Relaxed structures: LaPd2Ge2

A uniaxial stress strained LaPd2Ge2 along [100]. Positive strain is tensile. Indices refer to the conventional cell of the ordered crystal (I4/mmm). The atoms and the rest of the lattice relaxed, so that the only stress is the imposed one.

LaPd2Ge2 (I4/mmm), +1% uniaxial strain along [100], relaxed in r2SCAN (VASP):
{"group": "Immm", "cell": {"a": 4.38, "b": 4.427, "c": 10.079}, "sites": [["Ge", "4i", 0, 0, 0.3754], ["La", "2a", 0, 0, 0], ["Pd", "4j", 0, 0.5, 0.251]]}

LaPd2Ge2 (I4/mmm), +1% uniaxial strain along [100], relaxed in PBEsol (GPAW):
{"group": "Immm", "cell": {"a": 4.334, "b": 4.38, "c": 10.042}, "sites": [["Ge", "4i", 0, 0, 0.3755], ["La", "2a", 0, 0, 0], ["Pd", "4j", 0, 0.5, 0.251]]}

LaPd2Ge2 (I4/mmm), +1% uniaxial strain along [100], relaxed in PBE (CP2K):
{"group": "Immm", "cell": {"a": 4.43, "b": 4.476, "c": 10.179}, "sites": [["Ge", "4i", 0, 0, 0.3748], ["La", "2a", 0, 0, 0], ["Pd", "4j", 0, 0.5, 0.251]]}

LaPd2Ge2 (I4/mmm), +2% uniaxial strain along [100], relaxed in r2SCAN (VASP):
{"group": "Immm", "cell": {"a": 4.376, "b": 4.471, "c": 10.03}, "sites": [["Ge", "4i", 0, 0, 0.3749], ["La", "2a", 0, 0, 0], ["Pd", "4j", 0, 0.5, 0.252]]}

LaPd2Ge2 (I4/mmm), +2% uniaxial strain along [100], relaxed in PBEsol (GPAW):
{"group": "Immm", "cell": {"a": 4.332, "b": 4.423, "c": 9.99}, "sites": [["Ge", "4i", 0, 0, 0.3748], ["La", "2a", 0, 0, 0], ["Pd", "4j", 0, 0.5, 0.252]]}

LaPd2Ge2 (I4/mmm), +2% uniaxial strain along [100], relaxed in PBE (CP2K):
{"group": "Immm", "cell": {"a": 4.428, "b": 4.52, "c": 10.128}, "sites": [["Ge", "4i", 0, 0, 0.3742], ["La", "2a", 0, 0, 0], ["Pd", "4j", 0, 0.5, 0.252]]}

LaPd2Ge2 (I4/mmm), +3% uniaxial strain along [100], relaxed in r2SCAN (VASP):
{"group": "Immm", "cell": {"a": 4.373, "b": 4.515, "c": 9.984}, "sites": [["Ge", "4i", 0, 0, 0.3743], ["La", "2a", 0, 0, 0], ["Pd", "4j", 0, 0.5, 0.2531]]}

LaPd2Ge2 (I4/mmm), +3% uniaxial strain along [100], relaxed in PBEsol (GPAW):
{"group": "Immm", "cell": {"a": 4.33, "b": 4.466, "c": 9.939}, "sites": [["Ge", "4i", 0, 0, 0.3742], ["La", "2a", 0, 0, 0], ["Pd", "4j", 0, 0.5, 0.253]]}

LaPd2Ge2 (I4/mmm), +3% uniaxial strain along [100], relaxed in PBE (CP2K):
{"group": "Immm", "cell": {"a": 4.425, "b": 4.565, "c": 10.079}, "sites": [["Ge", "4i", 0, 0, 0.3736], ["La", "2a", 0, 0, 0], ["Pd", "4j", 0, 0.5, 0.253]]}

LaPd2Ge2 (I4/mmm), +3% uniaxial strain along [100], other dimensions held, relaxed in r2SCAN (VASP):
{"group": "Immm", "cell": {"a": 4.384, "b": 4.515, "c": 10.131}, "sites": [["Ge", "4i", 0, 0, 0.3743], ["La", "2a", 0, 0, 0], ["Pd", "4j", 0, 0.5, 0.2527]]}

LaPd2Ge2 (I4/mmm), +3% uniaxial strain along [100], other dimensions held, relaxed in PBEsol (GPAW):
{"group": "Immm", "cell": {"a": 4.336, "b": 4.466, "c": 10.098}, "sites": [["Ge", "4i", 0, 0, 0.3743], ["La", "2a", 0, 0, 0], ["Pd", "4j", 0, 0.5, 0.2528]]}

LaPd2Ge2 (I4/mmm), +3% uniaxial strain along [100], other dimensions held, relaxed in PBE (CP2K):
{"group": "Immm", "cell": {"a": 4.432, "b": 4.565, "c": 10.232}, "sites": [["Ge", "4i", 0, 0, 0.3736], ["La", "2a", 0, 0, 0], ["Pd", "4j", 0, 0.5, 0.2528]]}
